Crystal record: FePt6Si (P4/mmm)

The starting structure is that of Ni3Fe (Pm-3m), with half of the Fe replaced by Si and Ni replaced by Pt in one ordered arrangement.

Method
The geometry is from PBEsol (VASP, 500 eV cutoff) under symmetry constraints. Values from the machine-learned potential MACE-MPA-0 follow a separate relaxation.

Computing times, on virtual CPUs of a shared server
Method | k-points | One run
PBEsol (VASP) | 6×6×6 | 2.5 min on 16 CPUs
MACE-MPA-0 | n/a | under 1 s on 1 CPU
One run is the wall time to compute the 16-atom cell from scratch, at fixed geometry with those k-points, plus any analysis of its bands, orbitals and charges, which differs between methods.

A machine-learned potential finds that this structure, once disturbed, distorts and gains at least 37 meV per atom. The density of states is a broadened average over interpolated bands, and can be 20% or more from the value at the Fermi level itself. Bulk FePt6Si was computed with one antiparallel order, which can lower its symmetry. At its relaxed geometry under PBEsol, the parallel order ends about 70 meV per magnetic atom higher, and no other order was tried.

Structure
Tetragonal, P4/mmm (No. 123), with a = 3.860 Å, c = 7.703 Å
Si 1b (0, 0, 1/2)
Fe 1a (0, 0, 0)
Pt 1c (1/2, 1/2, 0), 4i (0, 1/2, 0.251), 1d (1/2, 1/2, 1/2)

Properties
Property | PBEsol | MACE-MPA-0
Formation energy (eV/atom) | −0.284 | −0.266
Volume per atom (Å³) | 14.35 | 14.92
Bulk modulus (GPa) | n/a | 243
Density of states within 0.4 eV of E_F (states/eV per atom) | 0.76 | n/a

It has no band gap in PBEsol, and the states at the Fermi level are mainly Pt d.

Stability
At 0 K, MACE-MPA-0 finds it unstable, with imaginary vibration at the zone centre (down to 67i cm⁻¹).